Co5Ni3Si2Ge2 (Pmm2)

The starting structure is that of Co2Ge (P6_3/mmc), with 1/2 of the Ge replaced by Si and 3/8 of the Co replaced by Ni in one ordered arrangement.

Method
PBE: plane-wave DFT (our DFT code), gave the structure
PET-OMat-S: machine-learned potential, relaxed for itself

Computing times, on virtual CPUs of a shared Intel Xeon (Granite Rapids) server
Method | k-points | One run
PBE (our DFT code) | 9×7×5 | 1.9 min on 12 CPUs
r2SCAN (VASP) | 9×7×5 | not given
PET-OMat-S | n/a | under 1 s on 1 CPU
One run is the wall time to compute the 12-atom cell from scratch, at fixed geometry with those k-points, plus any analysis of its bands, orbitals and charges, which differs between methods.

A machine-learned potential finds that this structure, once disturbed, distorts and gains at least 56 meV per atom. The density of states is a broadened average over interpolated bands, and can be 20% or more from the value at the Fermi level itself. The spins were started parallel, and another order may lie lower.

Structure
data_Co5Ni3Si2Ge2
_symmetry_space_group_name_H-M 'Pmm2'
_symmetry_Int_Tables_number 25
_cell_length_a 3.947
_cell_length_b 4.987
_cell_length_c 6.868
_cell_angle_alpha 90
_cell_angle_beta 90
_cell_angle_gamma 90
loop_
_atom_site_label
_atom_site_fract_x
_atom_site_fract_y
_atom_site_fract_z
Si1 0 0 0.6753
Si2 0.5 0.5 0.8356
Co1 0 0.2522 0.9922
Co2 0.5 0.5 0.1617
Co3 0.5 0 0.8263
Co4 0 0.5 0.6701
Ni1 0 0 0.3427
Ni2 0.5 0.2503 0.5068
Ge1 0.5 0 0.1593
Ge2 0 0.5 0.3309

Properties
Method | Formation energy (eV/atom) | Spin moment per atom (μB) | Volume per atom (Å³) | Density of states within 0.4 eV of E_F (states/eV per atom)
PBE | −0.285 | 0.08 | 11.27 | 0.86
PET-OMat-S | −0.291 | n/a | 11.23 | n/a

It has no band gap in PBE, and the states at the Fermi level are mainly Co d and Ni d. Local-orbital PBE in the program CP2K has no result, as it didn't converge within the allowed steps. r2SCAN in our DFT code has no result, as it didn't converge within the allowed steps.

Stability
At 0 K, PET-OMat-S finds it unstable, with imaginary vibration at the zone centre (down to 92i cm⁻¹).